Mg2CdSnSe4 (C2)

This crystal was modelled from Mg2PbSnSe4 (Pmm2; itself made from PbSe by substitution) by replacing Pb by Cd, then rearranging the Mg and Cd atoms into a pattern of space group C2.

We optimised the atoms and lattice with plane-wave r2SCAN in VASP, keeping the symmetry. For comparison we relaxed it with PBEsol (VASP) and the machine-learned potential SevenNet-l3i5.

Computing times, on virtual CPUs of a shared Intel Xeon server
Method | k-points | One run
r2SCAN (VASP) | 6×6×6 | not given
r2SCAN (GPAW) | 6×6×6 | 24 min on 8 CPUs
PBEsol (VASP) | 6×6×6 | not given
HLE17 (VASP) | 6×6×6 | not given
HSE06 (VASP) | 6×6×6 | not given
SevenNet-l3i5 | n/a | 1 s on 1 CPU
One run is the wall time to compute the 16-atom cell from scratch, at fixed geometry with those k-points, plus any analysis of its bands, orbitals and charges, which differs between methods. HSE06 (VASP) takes its exact exchange from every second k-point along each axis.

The density of states is a broadened average over interpolated bands, and can be 20% or more from the value at the Fermi level itself.

data_Mg2CdSnSe4
_symmetry_space_group_name_H-M 'C2'
_symmetry_Int_Tables_number 5
_cell_length_a 8.007
_cell_length_b 16.05
_cell_length_c 6.986
_cell_angle_alpha 90
_cell_angle_beta 124.88
_cell_angle_gamma 90
loop_
_atom_site_label
_atom_site_fract_x
_atom_site_fract_y
_atom_site_fract_z
Mg1 0 0.998 0
Cd1 0 0.4984 0
Mg2 0 0.3791 0.5
Mg3 0 0.8755 0.5
Se1 0.2586 0.4966 0.5126
Se2 0.2626 0.6147 0.0153
Se3 0.2468 0.2517 0.4999
Se4 0.2458 0.881 0.0007
Sn1 0 0.2486 0
Sn2 0 0.7486 0
Mg4 0 0.1197 0.5
Cd2 0 0.6224 0.5

Method | Formation energy (eV/atom) | Volume per atom (Å³) | Bulk modulus (GPa) | Density of states within 0.4 eV of E_F (states/eV per atom)
r2SCAN | −0.941 | 23.02 | n/a | 0.06
PBEsol | −0.818 | 22.52 | n/a | 0.09
SevenNet-l3i5 | −0.792 | 23.43 | 55 | n/a

It has no band gap in r2SCAN, and the states at the Fermi level are mainly Se p and Sn s. It has none in HSE06 either.

At 0 K, SevenNet-l3i5 finds no imaginary vibration in a supercell of 64 atoms. In r2SCAN another ordering, of space group Pmm2, lies 5 meV/atom lower.